Relaxed structures: CeSn

The crystal structure of CeSn was changed from I41/amd to CsCl type or NiAs type. The composition was held, and the atoms and the lattice relaxed within each structure's symmetry.

CeSn (I41/amd), spin-polarized, unstable to distortion according to a learned potential, relaxed in HSE06 (our DFT code) (doubtful):
{"group": "I4_1/amd", "origin": 2, "cell": {"a": 4.58, "c": 11.002}, "sites": [["Ce", "4b", 0, 0.25, 0.375], ["Sn", "4a", 0, 0.25, 0.875]]}

CeSn (I41/amd), spin-polarized, unstable to distortion according to a learned potential, relaxed in HSE03 (our DFT code) (doubtful):
{"group": "I4_1/amd", "origin": 2, "cell": {"a": 4.586, "c": 10.986}, "sites": [["Ce", "4a", 0, 0.25, 0.875], ["Sn", "4b", 0, 0.25, 0.375]]}

CeSn (Pm-3m), spin-polarized, unstable to distortion according to a learned potential, relaxed in r2SCAN (VASP):
{"group": "Pm-3m", "cell": {"a": 3.882}, "sites": [["Ce", "1a", 0, 0, 0], ["Sn", "1b", 0.5, 0.5, 0.5]]}

CeSn (Pm-3m), spin-polarized, unstable to distortion according to a learned potential, relaxed in HSE06 (our DFT code):
{"group": "Pm-3m", "cell": {"a": 3.918}, "sites": [["Ce", "1a", 0, 0, 0], ["Sn", "1b", 0.5, 0.5, 0.5]]}

CeSn (Pm-3m), spin-polarized, unstable to distortion according to a learned potential, relaxed in HSE03 (our DFT code):
{"group": "Pm-3m", "cell": {"a": 3.919}, "sites": [["Ce", "1a", 0, 0, 0], ["Sn", "1b", 0.5, 0.5, 0.5]]}

CeSn (P63/mmc), relaxed in PBEsol (our DFT code):
{"group": "P6_3/mmc", "cell": {"a": 4.351, "c": 7.721}, "sites": [["Ce", "2a", 0, 0, 0], ["Sn", "2c", "1/3", "2/3", 0.25]]}

CeSn (P63/mmc), relaxed in HSE06 (our DFT code):
{"group": "P6_3/mmc", "cell": {"a": 4.347, "c": 7.833}, "sites": [["Ce", "2a", 0, 0, 0], ["Sn", "2c", "1/3", "2/3", 0.25]]}

CeSn (P63/mmc), relaxed in HSE03 (our DFT code):
{"group": "P6_3/mmc", "cell": {"a": 4.351, "c": 7.827}, "sites": [["Ce", "2a", 0, 0, 0], ["Sn", "2c", "1/3", "2/3", 0.25]]}
